Relaxed structures: FePtNi6

A uniaxial stress strained FePtNi6 along [001]. Positive strain is tensile. The atoms and the rest of the lattice relaxed, so that the only stress is the imposed one.

FePtNi6 (P4/mmm), -1.5% uniaxial strain along [001], spin-polarized, relaxed in PBE (VASP):
{"group": "P4/mmm", "cell": {"a": 3.626, "c": 7.067}, "sites": [["Fe", "1a", 0, 0, 0], ["Ni", "1c", 0.5, 0.5, 0], ["Ni", "1d", 0.5, 0.5, 0.5], ["Ni", "4i", 0, 0.5, 0.239], ["Pt", "1b", 0, 0, 0.5]]}

FePtNi6 (P4/mmm), -0.75% uniaxial strain along [001], spin-polarized, relaxed in PBE (VASP):
{"group": "P4/mmm", "cell": {"a": 3.616, "c": 7.12}, "sites": [["Fe", "1a", 0, 0, 0], ["Ni", "1c", 0.5, 0.5, 0], ["Ni", "1d", 0.5, 0.5, 0.5], ["Ni", "4i", 0, 0.5, 0.2391], ["Pt", "1b", 0, 0, 0.5]]}

FePtNi6 (P4/mmm), +0.75% uniaxial strain along [001], spin-polarized, relaxed in PBE (VASP):
{"group": "P4/mmm", "cell": {"a": 3.596, "c": 7.228}, "sites": [["Fe", "1a", 0, 0, 0], ["Ni", "1c", 0.5, 0.5, 0], ["Ni", "1d", 0.5, 0.5, 0.5], ["Ni", "4i", 0, 0.5, 0.2393], ["Pt", "1b", 0, 0, 0.5]]}

FePtNi6 (P4/mmm), +1.5% uniaxial strain along [001], spin-polarized, relaxed in PBE (VASP):
{"group": "P4/mmm", "cell": {"a": 3.587, "c": 7.282}, "sites": [["Fe", "1a", 0, 0, 0], ["Ni", "1c", 0.5, 0.5, 0], ["Ni", "1d", 0.5, 0.5, 0.5], ["Ni", "4i", 0, 0.5, 0.2394], ["Pt", "1b", 0, 0, 0.5]]}

FePtNi6 (P4/mmm), +1.5% uniaxial strain along [001], other dimensions held, spin-polarized, relaxed in PBE (VASP):
{"group": "P4/mmm", "cell": {"a": 3.606, "c": 7.282}, "sites": [["Fe", "1a", 0, 0, 0], ["Ni", "1c", 0.5, 0.5, 0], ["Ni", "1d", 0.5, 0.5, 0.5], ["Ni", "4i", 0, 0.5, 0.2395], ["Pt", "1b", 0, 0, 0.5]]}
